Relaxed structures from a DFT study of interstitial Cl in Si (Fd-3m)

They can include metastable forms, forms that only their symmetry keeps from distorting, and reference structures, such as a clean host or a free molecule. Many lattices were held, and may come from another functional.

A supercell with the defect (1 Cl and 64 Si atoms, charge +1), relaxed in r2SCAN:
65
Lattice="0 0 10.8796 0 -10.8796 0 10.8796 0 0" pbc="T T T"
Si 1.136 -10.65 0.265
Si 6.11 -10.204 0.677
Si 3.389 -7.536 0.662
Si 0.665 -4.774 0.682
Si 6.037 -4.691 0.656
Si 3.406 -2.056 0.655
Si 8.855 -2.065 0.68
Cl 10.877 -8.915 0.751
Si 8.609 -7.267 0.76
Si 4.765 -8.841 2.04
Si 1.998 -6.17 2.021
Si 4.717 -3.386 2.039
Si 10.193 -3.419 2.049
Si 7.468 -0.697 2.009
Si 7.313 -5.952 2.11
Si 2.106 -0.742 2.103
Si 9.74 -8.429 2.486
Si 3.408 -10.173 3.413
Si 6.084 -7.464 3.42
Si 3.373 -4.794 3.368
Si 8.81 -4.716 3.44
Si 0.663 -2.061 3.404
Si 6.105 -2.04 3.387
Si 8.769 -10.266 3.458
Si 0.65 -7.383 3.544
Si 2.04 -3.424 4.741
Si 2.02 -8.844 4.781
Si 7.47 -8.819 4.772
Si 4.728 -6.112 4.771
Si 10.162 -6.044 4.847
Si 7.456 -3.364 4.788
Si 4.771 -0.671 4.756
Si 10.213 -0.688 4.777
Si 0.683 -10.212 6.135
Si 6.159 -10.203 6.102
Si 3.389 -7.478 6.127
Si 6.112 -4.765 6.123
Si 0.689 -4.741 6.143
Si 3.42 -2.072 6.08
Si 8.836 -2.025 6.14
Si 8.835 -7.479 6.152
Si 4.839 -8.82 7.407
Si 2.065 -0.724 7.432
Si 10.211 -8.846 7.49
Si 2.029 -6.126 7.493
Si 7.468 -6.121 7.495
Si 4.764 -3.407 7.481
Si 10.187 -3.427 7.457
Si 7.503 -0.652 7.51
Si 3.563 -10.273 8.668
Si 3.408 -4.779 8.837
Si 8.847 -4.777 8.842
Si 0.713 -2.131 8.759
Si 6.147 -2.055 8.828
Si 8.878 -10.185 8.886
Si 0.698 -7.512 8.852
Si 6.132 -7.489 8.856
Si 2.267 -8.924 9.983
Si 10.226 -0.828 10.099
Si 4.744 -6.14 10.205
Si 10.177 -6.136 10.228
Si 2.041 -3.436 10.195
Si 7.487 -3.411 10.194
Si 4.792 -0.704 10.18
Si 7.487 -8.826 10.252

A supercell with the defect (1 Cl and 216 Si atoms, charge +1), relaxed in r2SCAN:
217
Lattice="0 0 16.3194 0 -16.3194 0 16.3194 0 0" pbc="T T T"
Si 1.15 -16.107 0.248
Si 3.458 -2.095 0.648
Si 6.132 -15.648 0.67
Si 11.544 -15.632 0.686
Si 3.393 -12.973 0.664
Si 8.834 -12.915 0.681
Si 0.663 -10.199 0.687
Si 6.11 -10.211 0.676
Si 11.463 -10.099 0.674
Si 3.398 -7.49 0.678
Si 8.805 -7.452 0.674
Si 14.275 -7.475 0.682
Si 0.687 -4.773 0.673
Si 6.129 -4.772 0.667
Si 11.561 -4.761 0.678
Si 14.303 -2.057 0.68
Si 8.843 -2.044 0.678
Cl 0 -14.387 0.787
Si 14.05 -12.702 0.763
Si 4.776 -14.286 2.032
Si 10.188 -14.27 2.048
Si 2 -11.596 2.027
Si 7.473 -11.557 2.042
Si 4.747 -8.855 2.038
Si 15.629 -8.831 2.049
Si 2.041 -6.127 2.039
Si 7.462 -6.113 2.043
Si 12.915 -6.116 2.043
Si 4.788 -3.427 2.036
Si 10.199 -3.403 2.038
Si 15.644 -3.421 2.039
Si 7.484 -0.683 2.038
Si 12.913 -0.682 2.016
Si 12.747 -11.383 2.111
Si 10.137 -8.777 2.056
Si 2.138 -0.772 2.083
Si 15.17 -13.848 2.507
Si 3.407 -15.616 3.402
Si 8.836 -15.638 3.402
Si 6.12 -12.92 3.401
Si 11.511 -12.892 3.426
Si 3.381 -10.229 3.385
Si 8.819 -10.186 3.404
Si 14.248 -10.141 3.436
Si 0.677 -7.478 3.403
Si 6.105 -7.485 3.395
Si 11.54 -7.455 3.408
Si 3.399 -4.761 3.393
Si 8.83 -4.754 3.397
Si 14.278 -4.765 3.405
Si 0.669 -2.055 3.398
Si 6.116 -2.034 3.395
Si 11.564 -2.044 3.394
Si 14.182 -15.683 3.492
Si 0.646 -12.797 3.56
Si 2.017 -14.28 4.776
Si 7.477 -14.278 4.764
Si 12.862 -14.247 4.814
Si 4.751 -11.564 4.756
Si 10.164 -11.539 4.787
Si 2.036 -8.845 4.753
Si 7.463 -8.832 4.766
Si 12.893 -8.797 4.792
Si 4.756 -6.119 4.755
Si 10.186 -6.102 4.769
Si 15.638 -6.12 4.767
Si 2.04 -3.403 4.762
Si 7.476 -3.392 4.757
Si 12.921 -3.398 4.76
Si 4.756 -0.674 4.763
Si 10.204 -0.676 4.754
Si 15.651 -0.679 4.775
Si 15.596 -11.45 4.868
Si 0.676 -15.639 6.141
Si 6.121 -15.638 6.122
Si 11.532 -15.636 6.147
Si 3.395 -12.918 6.122
Si 8.821 -12.915 6.135
Si 6.108 -10.199 6.119
Si 11.547 -10.188 6.134
Si 3.4 -7.485 6.108
Si 8.833 -7.476 6.121
Si 14.272 -7.456 6.143
Si 0.68 -4.762 6.122
Si 6.122 -4.762 6.111
Si 11.555 -4.749 6.124
Si 3.399 -2.041 6.118
Si 8.844 -2.037 6.112
Si 14.28 -2.042 6.123
Si 14.262 -12.9 6.156
Si 0.68 -10.137 6.179
Si 4.759 -14.278 7.48
Si 10.191 -14.267 7.492
Si 15.633 -14.273 7.492
Si 2.034 -11.554 7.486
Si 7.465 -11.552 7.487
Si 12.9 -11.544 7.506
Si 4.754 -8.838 7.477
Si 10.189 -8.83 7.491
Si 15.626 -8.806 7.517
Si 2.04 -6.13 7.472
Si 7.477 -6.117 7.48
Si 12.91 -6.101 7.495
Si 4.765 -3.405 7.469
Si 10.198 -3.391 7.481
Si 15.64 -3.402 7.482
Si 2.042 -0.686 7.485
Si 7.49 -0.678 7.474
Si 12.921 -0.673 7.481
Si 3.405 -15.643 8.836
Si 8.858 -15.643 8.833
Si 14.279 -15.639 8.847
Si 0.68 -12.917 8.846
Si 6.119 -12.92 8.842
Si 3.401 -10.199 8.839
Si 8.834 -10.199 8.845
Si 6.121 -7.483 8.836
Si 11.558 -7.476 8.847
Si 3.41 -4.775 8.821
Si 8.843 -4.761 8.836
Si 14.28 -4.752 8.85
Si 0.682 -2.047 8.839
Si 6.134 -2.05 8.821
Si 11.564 -2.036 8.838
Si 11.553 -12.917 8.857
Si 14.276 -10.194 8.857
Si 0.684 -7.474 8.852
Si 2.045 -14.282 10.195
Si 7.515 -14.274 10.171
Si 12.922 -14.278 10.209
Si 4.759 -11.556 10.197
Si 10.195 -11.554 10.21
Si 15.638 -11.56 10.208
Si 2.039 -8.845 10.204
Si 7.477 -8.839 10.202
Si 12.914 -8.837 10.211
Si 4.762 -6.127 10.195
Si 10.199 -6.116 10.203
Si 15.636 -6.132 10.193
Si 2.048 -3.423 10.175
Si 7.487 -3.402 10.196
Si 12.92 -3.388 10.205
Si 4.78 -0.688 10.175
Si 10.215 -0.676 10.205
Si 15.643 -0.684 10.198
Si 6.183 -15.656 11.496
Si 0.694 -4.797 11.526
Si 6.131 -4.772 11.549
Si 3.427 -2.073 11.516
Si 0.691 -15.649 11.551
Si 11.573 -15.638 11.575
Si 3.406 -12.923 11.55
Si 8.846 -12.921 11.566
Si 14.284 -12.923 11.57
Si 0.681 -10.206 11.566
Si 6.12 -10.203 11.559
Si 11.56 -10.201 11.568
Si 3.406 -7.491 11.556
Si 8.843 -7.482 11.558
Si 14.281 -7.484 11.565
Si 11.566 -4.758 11.557
Si 8.857 -2.047 11.552
Si 14.284 -2.034 11.565
Si 4.857 -14.274 12.819
Si 10.21 -14.276 12.93
Si 15.657 -14.287 12.918
Si 2.041 -11.57 12.926
Si 7.482 -11.557 12.919
Si 12.922 -11.562 12.928
Si 4.76 -8.849 12.921
Si 10.2 -8.839 12.923
Si 15.638 -8.847 12.926
Si 2.044 -6.137 12.913
Si 7.486 -6.125 12.919
Si 12.919 -6.119 12.918
Si 15.64 -3.459 12.857
Si 4.773 -3.415 12.907
Si 10.212 -3.399 12.919
Si 2.072 -0.716 12.861
Si 7.501 -0.685 12.906
Si 12.939 -0.666 12.948
Si 3.573 -15.711 14.102
Si 0.724 -2.148 14.17
Si 8.847 -15.642 14.276
Si 14.32 -15.627 14.315
Si 0.7 -12.953 14.289
Si 6.128 -12.925 14.271
Si 11.571 -12.918 14.298
Si 3.398 -10.208 14.281
Si 8.838 -10.199 14.277
Si 14.279 -10.206 14.289
Si 0.682 -7.489 14.28
Si 6.125 -7.49 14.273
Si 11.561 -7.478 14.275
Si 3.42 -4.787 14.263
Si 8.855 -4.767 14.272
Si 14.286 -4.766 14.273
Si 6.156 -2.068 14.258
Si 11.569 -2.037 14.284
Si 2.27 -14.363 15.421
Si 15.674 -0.84 15.516
Si 7.486 -14.281 15.634
Si 4.749 -11.578 15.638
Si 10.192 -11.551 15.645
Si 2.036 -8.85 15.643
Si 7.474 -8.846 15.64
Si 12.914 -8.831 15.642
Si 4.767 -6.138 15.637
Si 10.201 -6.122 15.64
Si 15.64 -6.127 15.636
Si 2.058 -3.437 15.62
Si 7.499 -3.416 15.634
Si 12.925 -3.403 15.637
Si 4.809 -0.706 15.612
Si 10.2 -0.682 15.64
Si 12.927 -14.264 15.692
Si 15.62 -11.569 15.672

A supercell with the defect (1 Cl and 64 Si atoms, charge +1), relaxed in HSE06 with r2SCAN's correction to the forces for the k-mesh:
65
Lattice="0 0 10.8634 0 -10.8634 0 10.8634 0 0" pbc="T T T"
Si 1.138 -10.631 0.262
Si 6.105 -10.188 0.675
Cl 0.001 -8.894 0.744
Si 3.387 -7.524 0.662
Si 0.668 -4.765 0.681
Si 6.032 -4.683 0.655
Si 3.405 -2.052 0.656
Si 8.845 -2.061 0.679
Si 8.601 -7.255 0.758
Si 4.761 -8.824 2.039
Si 1.997 -6.157 2.019
Si 4.712 -3.378 2.038
Si 10.179 -3.411 2.047
Si 7.457 -0.694 2.007
Si 7.304 -5.94 2.108
Si 2.106 -0.737 2.102
Si 9.727 -8.411 2.482
Si 3.408 -10.156 3.408
Si 6.08 -7.453 3.415
Si 3.373 -4.787 3.363
Si 8.802 -4.71 3.434
Si 0.666 -2.057 3.399
Si 6.1 -2.036 3.382
Si 8.76 -10.251 3.452
Si 0.655 -7.37 3.537
Si 2.039 -3.417 4.735
Si 2.02 -8.828 4.775
Si 7.461 -8.804 4.767
Si 4.724 -6.101 4.766
Si 10.151 -6.032 4.841
Si 7.447 -3.357 4.782
Si 4.766 -0.667 4.751
Si 10.2 -0.684 4.772
Si 0.686 -10.196 6.125
Si 6.153 -10.187 6.092
Si 3.387 -7.466 6.119
Si 8.826 -7.468 6.141
Si 6.107 -4.757 6.114
Si 0.693 -4.733 6.134
Si 3.418 -2.068 6.071
Si 8.826 -2.02 6.132
Si 4.834 -8.804 7.398
Si 10.173 -3.42 7.448
Si 2.063 -0.719 7.424
Si 10.198 -8.829 7.479
Si 2.027 -6.114 7.486
Si 7.459 -6.109 7.485
Si 4.758 -3.399 7.472
Si 7.493 -0.648 7.502
Si 3.561 -10.257 8.655
Si 0.715 -2.127 8.747
Si 0.7 -7.501 8.841
Si 6.127 -7.477 8.843
Si 3.406 -4.77 8.824
Si 8.839 -4.771 8.829
Si 6.142 -2.052 8.816
Si 8.868 -10.167 8.872
Si 2.265 -8.907 9.97
Si 10.211 -0.822 10.085
Si 7.478 -8.81 10.238
Si 4.739 -6.128 10.192
Si 10.166 -6.126 10.216
Si 2.039 -3.426 10.182
Si 7.478 -3.404 10.18
Si 4.785 -0.7 10.168

A supercell with the defect (1 Cl and 64 Si atoms, charge +1), relaxed in PBEsol with r2SCAN's correction to the forces for the k-mesh:
65
Lattice="0 0 10.8716 0 -10.8716 0 10.8716 0 0" pbc="T T T"
Si 1.15 -10.646 0.266
Si 6.026 -4.677 0.647
Si 6.107 -10.196 0.675
Cl 0 -8.872 0.716
Si 3.388 -7.534 0.661
Si 0.665 -4.772 0.68
Si 8.849 -2.07 0.679
Si 3.385 -2.035 0.657
Si 8.598 -7.254 0.762
Si 4.767 -8.83 2.041
Si 1.994 -6.173 2.015
Si 4.699 -3.374 2.035
Si 7.454 -0.707 2.002
Si 7.299 -5.93 2.113
Si 10.187 -3.418 2.05
Si 2.097 -0.723 2.13
Si 9.724 -8.421 2.49
Si 8.776 -10.285 3.44
Si 3.42 -10.157 3.424
Si 6.09 -7.459 3.416
Si 3.371 -4.799 3.357
Si 8.809 -4.713 3.44
Si 0.665 -2.066 3.409
Si 6.096 -2.043 3.383
Si 0.657 -7.387 3.54
Si 2.047 -3.425 4.737
Si 2.024 -8.834 4.787
Si 7.488 -8.812 4.752
Si 4.728 -6.105 4.766
Si 10.16 -6.039 4.843
Si 7.45 -3.358 4.787
Si 4.777 -0.666 4.76
Si 10.209 -0.692 4.782
Si 0.687 -10.205 6.134
Si 6.175 -10.19 6.09
Si 3.389 -7.465 6.126
Si 8.838 -7.476 6.144
Si 6.111 -4.762 6.118
Si 0.696 -4.735 6.139
Si 3.424 -2.07 6.075
Si 8.827 -2.02 6.141
Si 4.848 -8.802 7.394
Si 2.065 -0.723 7.43
Si 10.209 -8.835 7.489
Si 2.027 -6.115 7.496
Si 7.465 -6.117 7.487
Si 4.763 -3.401 7.479
Si 10.177 -3.422 7.451
Si 7.502 -0.64 7.516
Si 3.575 -10.268 8.647
Si 3.408 -4.77 8.834
Si 8.847 -4.779 8.832
Si 0.713 -2.127 8.755
Si 6.146 -2.05 8.822
Si 8.88 -10.17 8.889
Si 0.703 -7.506 8.853
Si 6.134 -7.482 8.852
Si 2.276 -8.917 9.971
Si 10.217 -0.824 10.104
Si 4.739 -6.136 10.199
Si 10.171 -6.136 10.222
Si 2.036 -3.427 10.193
Si 7.485 -3.41 10.182
Si 4.784 -0.699 10.175
Si 7.486 -8.815 10.25
